Relaxed structures: FeCo4Ga3

In FeCo4Ga3, every Fe atom was replaced by V, Mn, Ni or Ru. Each began in the structure of FeCo4Ga3, and the atoms and the lattice relaxed within its symmetry.

FeCo4Ga3 (P4/mmm), spin-polarized, relaxed in SOGGA11 (VASP):
{"group": "P4/mmm", "cell": {"a": 2.923, "c": 11.674}, "sites": [["Co", "2h", 0.5, 0.5, 0.12], ["Co", "2h", 0.5, 0.5, 0.3746], ["Fe", "1a", 0, 0, 0], ["Ga", "1b", 0, 0, 0.5], ["Ga", "2g", 0, 0, 0.2469]]}

VCo4Ga3 (P4/mmm), spin-polarized, relaxed in SOGGA11 (VASP):
{"group": "P4/mmm", "cell": {"a": 2.939, "c": 11.682}, "sites": [["Co", "2h", 0.5, 0.5, 0.1201], ["Co", "2h", 0.5, 0.5, 0.3743], ["Ga", "1b", 0, 0, 0.5], ["Ga", "2g", 0, 0, 0.2492], ["V", "1a", 0, 0, 0]]}

MnCo4Ga3 (P4/mmm), spin-polarized, relaxed in SOGGA11 (VASP):
{"group": "P4/mmm", "cell": {"a": 2.936, "c": 11.605}, "sites": [["Co", "2h", 0.5, 0.5, 0.1241], ["Co", "2h", 0.5, 0.5, 0.3751], ["Ga", "1b", 0, 0, 0.5], ["Ga", "2g", 0, 0, 0.2457], ["Mn", "1a", 0, 0, 0]]}

NiCo4Ga3 (P4/mmm), spin-polarized, relaxed in SOGGA11 (VASP):
{"group": "P4/mmm", "cell": {"a": 2.937, "c": 11.448}, "sites": [["Co", "2h", 0.5, 0.5, 0.1201], ["Co", "2h", 0.5, 0.5, 0.3737], ["Ga", "1b", 0, 0, 0.5], ["Ga", "2g", 0, 0, 0.2429], ["Ni", "1a", 0, 0, 0]]}

RuCo4Ga3 (P4/mmm), spin-polarized, relaxed in SOGGA11 (VASP):
{"group": "P4/mmm", "cell": {"a": 2.74, "c": 13.349}, "sites": [["Co", "2h", 0.5, 0.5, 0.1262], ["Co", "2h", 0.5, 0.5, 0.3774], ["Ga", "1b", 0, 0, 0.5], ["Ga", "2g", 0, 0, 0.2548], ["Ru", "1a", 0, 0, 0]]}
